Computed properties of Cd5Sn (R32)

The starting structure is that of Au5Sn (R32), with Au replaced by Cd.

How was it computed?
We optimised the atoms and lattice with plane-wave PBEsol in Quantum ESPRESSO, keeping the symmetry. For comparison we relaxed it with the machine-learned potential PET-OMat-S and revPBE (VASP).

Computing times, on virtual CPUs of a shared server
Method | k-points | One run
PBEsol (Quantum ESPRESSO) | 8×8×8 | 2.4 min on 8 CPUs
revPBE (VASP) | 8×8×8 | not given
LAK (VASP) | 8×8×8 | not given
PET-OMat-S | n/a | under 1 s on 1 CPU
One run is the wall time to compute the 6-atom cell from scratch, at fixed geometry with those k-points, plus any analysis of its bands, orbitals and charges, which differs between methods.

The density of states is a broadened average over interpolated bands, and can be 20% or more from the value at the Fermi level itself. The k-mesh alone can make changes of about 3% in the density of states, so its trend here is hardly resolved.

What does the calculation predict?
Property | PBEsol | PET-OMat-S | revPBE
Formation energy (eV/atom) | 0.057 | 0.032 | 0.042
Volume per atom (Å³) | 21.90 | 24.22 | 25.06
Bulk modulus (GPa) | n/a | 42 | n/a
Density of states at E_F (states/eV per atom) | 0.40 | n/a | 0.44
Highest phonon at Γ (cm⁻¹) | n/a | 99 | n/a

It has no band gap in PBEsol, and the states at the Fermi level are mainly Cd p and Cd s.

What is known of its stability?
At 0 K, PET-OMat-S finds no imaginary vibration in a supercell of 48 atoms. In PBEsol it is unstable against its elements.

Where are the atoms?
The crystal is trigonal (R32). Its primitive cell in POSCAR format:
Cd5Sn
1.0
0 -3.056 5.4156
2.6465 1.528 5.4156
-2.6465 1.528 5.4156
Cd Sn
5 1
Direct
0.669 0.669 0.669
0.5 0.171 0.829
0.829 0.5 0.171
0.171 0.829 0.5
0.331 0.331 0.331
0 0 0